Orthorhombic LuScN2 from first principles

This crystal was built from YScN2 (Cmmm; itself made from ScN by substitution) by replacing Y by Lu.

Method
The geometry is from r2SCAN (our DFT code, 500 eV cutoff) under symmetry constraints. Single-point runs followed with the hybrid HSEsol+SOC (our DFT code). Values from the hybrid HSE06 (our DFT code) and PBEsol (our DFT code) follow a separate relaxation.

Computing times, on virtual CPUs of a shared AMD EPYC server
Method | k-points | One run
r2SCAN (our DFT code) | 8×8×7 | 85 s on 1 CPU
r2SCAN (VASP) | 8×8×7 | not given
PBEsol (our DFT code) | 8×8×7 | 49 s on 1 CPU
SCAN (VASP) | 8×8×7 | not given
MS0 (VASP) | 8×8×7 | not given
HSEsol+SOC (our DFT code) | 4×4×4 | 2.7 min on 8 CPUs
HSE06 (our DFT code) | 8×8×7 | 52 s on 12 CPUs
One run is the wall time to compute the 12-atom cell from scratch, at fixed geometry with those k-points, plus any analysis of its bands, orbitals and charges, which differs between methods.

HSEsol is HSE06's screened hybrid on PBEsol in place of PBE. The density of states is a broadened average over interpolated bands, and can be 20% or more from the value at the Fermi level itself.

Properties
Property | Method and value
Band gap (eV) | r2SCAN gives 0.17, HSE06 gives 0.83, PBEsol gives 0.00, HSEsol+SOC gives 0.70
Formation energy (eV/atom) | r2SCAN gives −2.113, HSE06 gives −1.959, PBEsol gives −1.978
Volume per atom (Å³) | r2SCAN gives 12.35, HSE06 gives 12.41, PBEsol gives 12.08
Bulk modulus (GPa) | PBEsol gives 197
Density of states within 0.4 eV of E_F (states/eV per atom) | PBEsol gives 0.05
Shear modulus (GPa) | PBEsol gives 158
Debye temperature from elasticity (K) | PBEsol gives 616
Highest phonon at Γ (cm⁻¹) | PBEsol gives 562

Stability
At 0 K, PBEsol finds no imaginary vibration at the zone centre.

Structure
{"space_group": "Cmmm (No. 65)", "abc_angstrom": [4.627, 13.843, 4.628], "angles": [90, 90, 90], "sites": [["N", "2c", 0, 0.5, 0.5], ["N", "2a", 0, 0, 0], ["N", "4j", 0, 0.1632, 0.5], ["N", "4i", 0, 0.3298, 0], ["Sc", "4i", 0, 0.1667, 0], ["Sc", "2d", 0, 0, 0.5], ["Lu", "4j", 0, 0.3331, 0.5], ["Lu", "2b", 0, 0.5, 0]]}